Magnetic moments of LiCo2F7 (C2/c)

The starting structure is that of LiMn2F7 (C2/c), with Mn replaced by Co.

Method
VASP relaxed the atoms and the lattice in PBE+U, with PBE PAW potentials (Li_sv, F, Co), a 520 eV cutoff, Gaussian smearing of 0.05 eV, U = 3.32 eV on Co d and 5×5×4 k-points along the computed cell's own vectors. r2SCAN was run once at that geometry, with no U, from the same starting spins. The spins are collinear and spin–orbit coupling is left out, so no moment has an orbital part. An atom's moment is the part within a sphere round it, so the atoms' moments needn't add up to the cell's. In a test, such moments on V to Ni lay typically 0.2 to 0.4 μB from measured ordered moments. In a test, a search of spin orders like the one below ended with antiparallel spins for three in four known antiferromagnets, and with parallel ones for seven in eight ferromagnets.

Computing times, on virtual CPUs of a shared Intel Xeon server
Method | k-points | Work | Runs | Total CPU time
PBE+U (VASP) | 5×5×4 | 1 cell of 20 atoms, relaxed | 20 | 34 h
r2SCAN (VASP) | 5×5×4 | 1 cell of 20 atoms, fixed geometry | 1 | 7.5 h
A total includes any relaxation, mostly from another method's geometry, and further runs for band edges, spin states, other properties or references, whose cells and meshes can differ.

The PBE+U formation energy is against the pure elements, each relaxed by the same method but with no U on Co. It includes the fitted corrections of Wang et al. (2021) that the Materials Project uses: −0.462 eV for each F and −1.638 eV for each Co. In a test on known compounds, such values lay typically 0.05 eV per atom from measured enthalpies, and over 0.18 in one case of ten. It doesn't show whether the crystal is stable against other compounds.

Structure
The crystal is monoclinic (C2/c). Its 20-atom cell in POSCAR format:
LiCo2F7
1.0
8.5154 -2.4348 0.1183
8.5154 2.4348 0.1183
0.0505 0 5.4895
Li F Co
2 14 4
Direct
0.5 0 0
0 0.5 0.5
0.3595 0.4923 0.0918
0.4923 0.3595 0.5918
0.7989 0.925 0.9944
0.925 0.7989 0.4944
0.4015 0.1886 0.3083
0.1886 0.4015 0.8083
0.8114 0.5985 0.1917
0.5985 0.8114 0.6917
0.075 0.2011 0.5056
0.2011 0.075 0.0056
0.5077 0.6405 0.4082
0.6405 0.5077 0.9082
0.118 0.882 0.75
0.882 0.118 0.25
0.1522 0.6389 0.7959
0.6389 0.1522 0.2959
0.3611 0.8478 0.7041
0.8478 0.3611 0.2041

Spin moments in μB, in the same order of atoms:
PBE+U: 0.00 0.00 0.01 −0.01 0.01 −0.01 −0.18 0.18 0.18 −0.18 −0.01 0.01 −0.01 0.01 0.00 0.00 3.23 −3.23 −3.23 3.23
r2SCAN: 0.00 0.00 0.01 −0.01 0.01 −0.01 −0.20 0.20 0.20 −0.20 −0.01 0.01 −0.01 0.01 0.00 0.00 3.18 −3.18 −3.18 3.18

Results
Net spin moment of the 20-atom cell: PBE+U gives 0.00 μB, r2SCAN gives 0.00 μB
Formation energy: PBE+U gives −2.404 eV/atom
Volume: PBE+U gives 11.38 Å³ per atom

In PBE+U the state given has antiparallel spins that cancel, and a gap at the computed k-points. Its spins started with sizes of 4 μB on Co. The crystal was first relaxed from a start with parallel spins, and two other patterns of signs were then tried at that geometry. The lower lay 89 meV per atom of Co below the first state, so it was relaxed in its turn and is the one given. The first had parallel spins, with a net moment of 16.00 μB for this cell. An order that wasn't tried may lie lower. The same was done from low starting moments on Co, which ended 121 meV per atom higher, with no moment on Co. The relaxation kept the symmetry of the atoms and their starting spins. Any distortions of under 0.02 Å were then averaged out.